Relaxed structures: MgLa2VO6

In MgLa2VO6, every V atom was replaced by Mo or Sn. Each began in the structure of MgLa2VO6, and the atoms and the lattice relaxed within its symmetry.

MgLa2VO6 (R-3), spin-polarized, relaxed in r2SCAN (VASP):
{"group": "R-3", "cell": {"a": 5.57, "c": 13.255}, "sites": [["La", "6c", 0, 0, 0.2505], ["Mg", "3a", 0, 0, 0], ["O", "18f", 0.0096, 0.4384, 0.2476], ["V", "3b", 0, 0, 0.5]]}

MgLa2VO6 (R-3), spin-polarized, relaxed in PBEsol (VASP):
{"group": "R-3", "cell": {"a": 5.533, "c": 13.211}, "sites": [["La", "6c", 0, 0, 0.2507], ["Mg", "3a", 0, 0, 0], ["O", "18f", 0.0113, 0.4387, 0.2482], ["V", "3b", 0, 0, 0.5]]}

MgLa2SnO6 (R-3), relaxed in r2SCAN (VASP):
{"group": "R-3", "cell": {"a": 5.707, "c": 13.705}, "sites": [["La", "6c", 0, 0, 0.25], ["Mg", "3a", 0, 0, 0], ["O", "18f", 0.0019, 0.418, 0.2505], ["Sn", "3b", 0, 0, 0.5]]}

MgLa2SnO6 (R-3), relaxed in PBEsol (VASP):
{"group": "R-3", "cell": {"a": 5.697, "c": 13.624}, "sites": [["La", "6c", 0, 0, 0.2502], ["Mg", "3a", 0, 0, 0], ["O", "18f", 0.0017, 0.4149, 0.2508], ["Sn", "3b", 0, 0, 0.5]]}

MgLa2SnO6 (R-3), held on the lattice of MgLa2VO6, relaxed in r2SCAN (VASP):
{"group": "R-3", "cell": {"a": 5.57, "c": 13.255}, "sites": [["La", "6c", 0, 0, 0.2491], ["Mg", "3a", 0, 0, 0], ["O", "18f", 0.0019, 0.5787, 0.7491], ["Sn", "3b", 0, 0, 0.5]]}

MgLa2SnO6 (R-3), held on the lattice of MgLa2VO6, relaxed in PBEsol (VASP):
{"group": "R-3", "cell": {"a": 5.533, "c": 13.211}, "sites": [["La", "6c", 0, 0, 0.2492], ["Mg", "3a", 0, 0, 0], ["O", "18f", 0.0028, 0.5809, 0.7489], ["Sn", "3b", 0, 0, 0.5]]}
